YTaAg (I4mm)

This crystal was built from YTaAu (I4mm; itself made from Zr2Au by substitution) by replacing Au by Ag.

How was it computed?
GPAW relaxed the cell in PBEsol, with GPAW's PBE PAW data sets, plane waves to 550 eV, Gaussian smearing of 0.1 eV. A copy was also relaxed with the machine-learned potential SevenNet-l3i5.

Computing times, on virtual CPUs of a shared server
Method | k-points | One run
PBEsol (GPAW) | 11×11×11 | 3.2 min on 2 CPUs
r2SCAN (VASP) | 11×11×11 | not given
SevenNet-l3i5 | n/a | under 1 s on 1 CPU
One run is the wall time to compute the 3-atom cell from scratch, at fixed geometry with those k-points, plus any analysis of its bands, orbitals and charges, which differs between methods.

The density of states is a broadened average over interpolated bands, and can be 20% or more from the value at the Fermi level itself. The Fermi velocity is from interpolated bands, which at times puts it 10 to 20% too low.

Where are the atoms?
The crystal is tetragonal (I4mm). Its primitive cell in JSON:
{"lattice_angstrom": [[0.0, 0.0, 3.0954], [0.0, -3.0954, 0.0], [6.4074, 1.5477, 1.5477]], "species": ["Y", "Ta", "Ag"], "fractional": [[0.6679, 0.3321, 0.6643], [0.344, 0.656, 0.312], [0.9882, 0.0118, 0.0237]]}

What is known of its stability?
At 0 K, SevenNet-l3i5 finds it unstable, with imaginary vibration in a supercell of 12 atoms (down to 38i cm⁻¹). In PBEsol it is unstable against its elements.

What does the calculation predict?
Formation energy (eV/atom): PBEsol gives 0.187, SevenNet-l3i5 gives 0.220
Volume per atom (Å³): PBEsol gives 20.46, SevenNet-l3i5 gives 21.25
Bulk modulus (GPa): SevenNet-l3i5 gives 97
Density of states at E_F (states/eV per atom): PBEsol gives 0.78
Mean Fermi velocity (10⁵ m/s): PBEsol gives 3.1

It has no band gap in PBEsol.